Relaxed structures: KCdSb

A uniaxial stress strained KCdSb along [110]. Positive strain is tensile. Indices refer to the conventional cell of the ordered crystal (P4/nmm). The atoms and the rest of the lattice relaxed, so that the only stress is the imposed one.

KCdSb (P4/nmm), relaxed in AM05 (VASP):
{"group": "P4/nmm", "origin": 2, "cell": {"a": 4.81, "c": 8.232}, "sites": [["Cd", "2a", 0.25, 0.75, 0], ["K", "2c", 0.25, 0.25, 0.3373], ["Sb", "2c", 0.25, 0.25, 0.7911]]}

KCdSb (P4/nmm), relaxed in r2SCAN+SOC (our DFT code):
{"group": "P4/nmm", "origin": 2, "cell": {"a": 4.847, "c": 8.233}, "sites": [["Cd", "2a", 0.25, 0.75, 0], ["K", "2c", 0.25, 0.25, 0.3397], ["Sb", "2c", 0.25, 0.25, 0.7905]]}

KCdSb (P4/nmm), -1.5% uniaxial strain along [110], relaxed in r2SCAN (our DFT code):
{"group": "Cmme", "cell": {"a": 6.72, "b": 6.854, "c": 8.328}, "sites": [["Cd", "4a", 0.25, 0, 0], ["K", "4g", 0, 0.25, 0.3429], ["Sb", "4g", 0, 0.25, 0.7895]]}

KCdSb (P4/nmm), -1.5% uniaxial strain along [110], relaxed in PBEsol (our DFT code):
{"group": "Cmme", "cell": {"a": 6.665, "b": 6.803, "c": 8.191}, "sites": [["Cd", "4a", 0.25, 0, 0], ["K", "4g", 0, 0.25, 0.3397], ["Sb", "4g", 0, 0.25, 0.789]]}

KCdSb (P4/nmm), -1.5% uniaxial strain along [110], relaxed in AM05 (VASP):
{"group": "Cmme", "cell": {"a": 6.699, "b": 6.839, "c": 8.265}, "sites": [["Cd", "4a", 0.25, 0, 0], ["K", "4g", 0, 0.25, 0.338], ["Sb", "4g", 0, 0.25, 0.7909]]}

KCdSb (P4/nmm), -1.5% uniaxial strain along [110], relaxed in r2SCAN+SOC (our DFT code):
{"group": "Cmme", "cell": {"a": 6.752, "b": 6.884, "c": 8.269}, "sites": [["Cd", "4a", 0.25, 0, 0], ["K", "4g", 0, 0.25, 0.3406], ["Sb", "4g", 0, 0.25, 0.7902]]}

KCdSb (P4/nmm), -0.75% uniaxial strain along [110], relaxed in r2SCAN (our DFT code):
{"group": "Cmme", "cell": {"a": 6.771, "b": 6.837, "c": 8.31}, "sites": [["Cd", "4a", 0.25, 0, 0], ["K", "4g", 0, 0.25, 0.3424], ["Sb", "4g", 0, 0.25, 0.7896]]}

KCdSb (P4/nmm), -0.75% uniaxial strain along [110], relaxed in PBEsol (our DFT code):
{"group": "Cmme", "cell": {"a": 6.716, "b": 6.785, "c": 8.175}, "sites": [["Cd", "4a", 0.25, 0, 0], ["K", "4g", 0, 0.25, 0.3393], ["Sb", "4g", 0, 0.25, 0.7891]]}

KCdSb (P4/nmm), -0.75% uniaxial strain along [110], relaxed in AM05 (VASP):
{"group": "Cmme", "cell": {"a": 6.75, "b": 6.821, "c": 8.249}, "sites": [["Cd", "4a", 0.25, 0, 0], ["K", "4g", 0, 0.25, 0.3376], ["Sb", "4g", 0, 0.25, 0.791]]}

KCdSb (P4/nmm), -0.75% uniaxial strain along [110], relaxed in r2SCAN+SOC (our DFT code):
{"group": "Cmme", "cell": {"a": 6.803, "b": 6.869, "c": 8.25}, "sites": [["Cd", "4a", 0.25, 0, 0], ["K", "4g", 0, 0.25, 0.3401], ["Sb", "4g", 0, 0.25, 0.7904]]}

KCdSb (P4/nmm), +0.75% uniaxial strain along [110], relaxed in r2SCAN (our DFT code):
{"group": "Cmme", "cell": {"a": 6.811, "b": 6.873, "c": 8.272}, "sites": [["Cd", "4a", 0.25, 0, 0], ["K", "4g", 0, 0.25, 0.6585], ["Sb", "4g", 0, 0.25, 0.21]]}

KCdSb (P4/nmm), +0.75% uniaxial strain along [110], relaxed in PBEsol (our DFT code):
{"group": "Cmme", "cell": {"a": 6.749, "b": 6.817, "c": 8.143}, "sites": [["Cd", "4a", 0.25, 0, 0], ["K", "4g", 0, 0.25, 0.6613], ["Sb", "4g", 0, 0.25, 0.2106]]}

KCdSb (P4/nmm), +0.75% uniaxial strain along [110], relaxed in AM05 (VASP):
{"group": "Cmme", "cell": {"a": 6.785, "b": 6.852, "c": 8.216}, "sites": [["Cd", "4a", 0.25, 0, 0], ["K", "4g", 0, 0.25, 0.663], ["Sb", "4g", 0, 0.25, 0.2087]]}

KCdSb (P4/nmm), +0.75% uniaxial strain along [110], relaxed in r2SCAN+SOC (our DFT code):
{"group": "Cmme", "cell": {"a": 6.84, "b": 6.906, "c": 8.215}, "sites": [["Cd", "4a", 0.25, 0, 0], ["K", "4g", 0, 0.25, 0.6607], ["Sb", "4g", 0, 0.25, 0.2092]]}

KCdSb (P4/nmm), +1.5% uniaxial strain along [110], relaxed in r2SCAN (our DFT code):
{"group": "Cmme", "cell": {"a": 6.803, "b": 6.924, "c": 8.246}, "sites": [["Cd", "4a", 0.25, 0, 0], ["K", "4g", 0, 0.25, 0.6592], ["Sb", "4g", 0, 0.25, 0.2097]]}

KCdSb (P4/nmm), +1.5% uniaxial strain along [110], relaxed in PBEsol (our DFT code):
{"group": "Cmme", "cell": {"a": 6.732, "b": 6.868, "c": 8.128}, "sites": [["Cd", "4a", 0.25, 0, 0], ["K", "4g", 0, 0.25, 0.6616], ["Sb", "4g", 0, 0.25, 0.2103]]}

KCdSb (P4/nmm), +1.5% uniaxial strain along [110], relaxed in AM05 (VASP):
{"group": "Cmme", "cell": {"a": 6.768, "b": 6.903, "c": 8.201}, "sites": [["Cd", "4a", 0.25, 0, 0], ["K", "4g", 0, 0.25, 0.6632], ["Sb", "4g", 0, 0.25, 0.2085]]}

KCdSb (P4/nmm), +1.5% uniaxial strain along [110], relaxed in r2SCAN+SOC (our DFT code):
{"group": "Cmme", "cell": {"a": 6.827, "b": 6.958, "c": 8.199}, "sites": [["Cd", "4a", 0.25, 0, 0], ["K", "4g", 0, 0.25, 0.661], ["Sb", "4g", 0, 0.25, 0.209]]}

KCdSb (P4/nmm), +1.5% uniaxial strain along [110], other dimensions held, relaxed in r2SCAN (our DFT code):
{"group": "Cmme", "cell": {"a": 6.822, "b": 6.924, "c": 8.292}, "sites": [["Cd", "4a", 0.25, 0, 0], ["K", "4g", 0, 0.25, 0.6597], ["Sb", "4g", 0, 0.25, 0.2088]]}

KCdSb (P4/nmm), +1.5% uniaxial strain along [110], other dimensions held, relaxed in PBEsol (our DFT code):
{"group": "Cmme", "cell": {"a": 6.766, "b": 6.868, "c": 8.159}, "sites": [["Cd", "4a", 0.25, 0, 0], ["K", "4g", 0, 0.25, 0.6623], ["Sb", "4g", 0, 0.25, 0.2094]]}

KCdSb (P4/nmm), +1.5% uniaxial strain along [110], other dimensions held, relaxed in AM05 (VASP):
{"group": "Cmme", "cell": {"a": 6.801, "b": 6.903, "c": 8.236}, "sites": [["Cd", "4a", 0.25, 0, 0], ["K", "4g", 0, 0.25, 0.6641], ["Sb", "4g", 0, 0.25, 0.2075]]}

KCdSb (P4/nmm), +1.5% uniaxial strain along [110], other dimensions held, relaxed in r2SCAN+SOC (our DFT code):
{"group": "Cmme", "cell": {"a": 6.855, "b": 6.958, "c": 8.232}, "sites": [["Cd", "4a", 0.25, 0, 0], ["K", "4g", 0, 0.25, 0.6615], ["Sb", "4g", 0, 0.25, 0.2081]]}
